Relaxed structures: Pb2SO5

The amount of In in Pb2SO5 was varied, by putting it in place of one Pb atom (5-fold site) in cells of 32 and 16 atoms. In each cell the atoms and the lattice relaxed.

Pb2SO5 (C2/m), relaxed in r2SCAN (VASP):
{"group": "C2/m", "cell": {"a": 13.78, "b": 5.7, "c": 7.071, "beta": 115.44}, "sites": [["O", "4g", 0, 0.2529, 0], ["O", "4i", 0.1049, 0, 0.4278], ["O", "4i", 0.215, 0.5, 0.289], ["O", "8j", 0.143, 0.2115, 0.75], ["Pb", "4i", 0.026, 0.5, 0.273], ["Pb", "4i", 0.1467, 0, 0.1056], ["S", "4i", 0.1684, 0, 0.6576]]}

Pb2SO5 (C2/m), relaxed in PBEsol (VASP):
{"group": "C2/m", "cell": {"a": 13.729, "b": 5.659, "c": 7.04, "beta": 114.94}, "sites": [["O", "4g", 0, 0.2529, 0], ["O", "4i", 0.1052, 0, 0.4268], ["O", "4i", 0.2133, 0.5, 0.2897], ["O", "8j", 0.1439, 0.2145, 0.7519], ["Pb", "4i", 0.0253, 0.5, 0.2734], ["Pb", "4i", 0.1468, 0, 0.104], ["S", "4i", 0.1693, 0, 0.6579]]}

In substituting for Pb (5-fold site) in Pb2SO5 (C2/m), 12.5% In, spin-polarized, relaxed in r2SCAN (VASP):
32
Lattice="6.8759 -2.8777 -0.0015 3.8416 2.8488 6.3772 -2.982 -5.658 6.3422" pbc="T T T"
O 4.128 -1.569 1.61
S 3.541 -2.817 2.144
O 7.027 -2.89 2.707
O 3.714 -2.883 3.61
S 7.231 -2.909 4.173
O 1.788 -5.533 4.484
O 1.805 -0.125 4.473
Pb 4.299 -5.7 4.6
Pb 4.328 0.016 4.627
O -0.345 -4.459 4.75
O 6.552 -4.088 4.765
O 6.668 -1.684 4.781
Pb 2.167 -2.852 5.678
In 9.163 -0.06 5.835
O 3.841 -7.12 6.363
O 3.868 -4.298 6.352
O 3.875 -1.404 6.357
O 3.832 1.416 6.368
Pb -1.258 -5.649 7.027
Pb 5.572 -2.854 7.011
O 8.066 -1.12 7.875
O 1.155 -4.038 7.986
O 1.143 -1.628 7.997
Pb 3.412 -5.685 8.118
O 5.947 -5.727 8.147
Pb 3.391 -0.032 8.117
O 5.94 -0.002 8.178
S 0.498 -2.839 8.557
O 3.995 -2.81 9.075
O 0.613 -2.843 10.031
S 4.186 -2.788 10.542
O 3.625 -4.014 11.149

In substituting for Pb (5-fold site) in Pb2SO5 (C2/m), 25% In, spin-polarized, relaxed in r2SCAN (VASP):
16
Lattice="0 5.6835 0 -2.9941 0 6.3283 6.8439 -2.8418 0.0136" pbc="T T T"
O 6.824 -1.416 0.014
O 6.824 1.416 0.014
Pb 1.74 0 0.661
O 4.149 -1.637 1.612
O 4.149 1.637 1.612
Pb -0.465 2.842 1.768
O 2.068 2.842 1.763
S 3.494 2.842 2.175
O 0.133 0 2.682
O 3.606 2.842 3.651
S 0.333 0 4.15
O 1.779 0 4.46
Pb 4.279 0 4.59
O -0.296 1.203 4.746
O -0.296 4.48 4.746
In 2.317 2.842 5.78

In substituting for Pb (5-fold site) in Pb2SO5 (C2/m), 25% In, spin-polarized, relaxed in PBEsol (VASP):
16
Lattice="0 5.6421 0 -2.9541 0 6.3161 6.8145 -2.8211 0.0429" pbc="T T T"
O 6.793 -1.403 0.044
O 6.793 1.403 0.044
Pb 1.73 0 0.669
O 4.123 -1.607 1.607
O 4.123 1.607 1.607
Pb -0.478 2.821 1.767
O 2.036 2.821 1.79
S 3.474 2.821 2.187
O 0.124 0 2.683
O 3.614 2.821 3.669
S 0.371 0 4.154
O 1.831 0 4.424
Pb 4.301 0 4.611
O -0.245 1.213 4.774
O -0.245 4.429 4.774
In 2.307 2.821 5.793
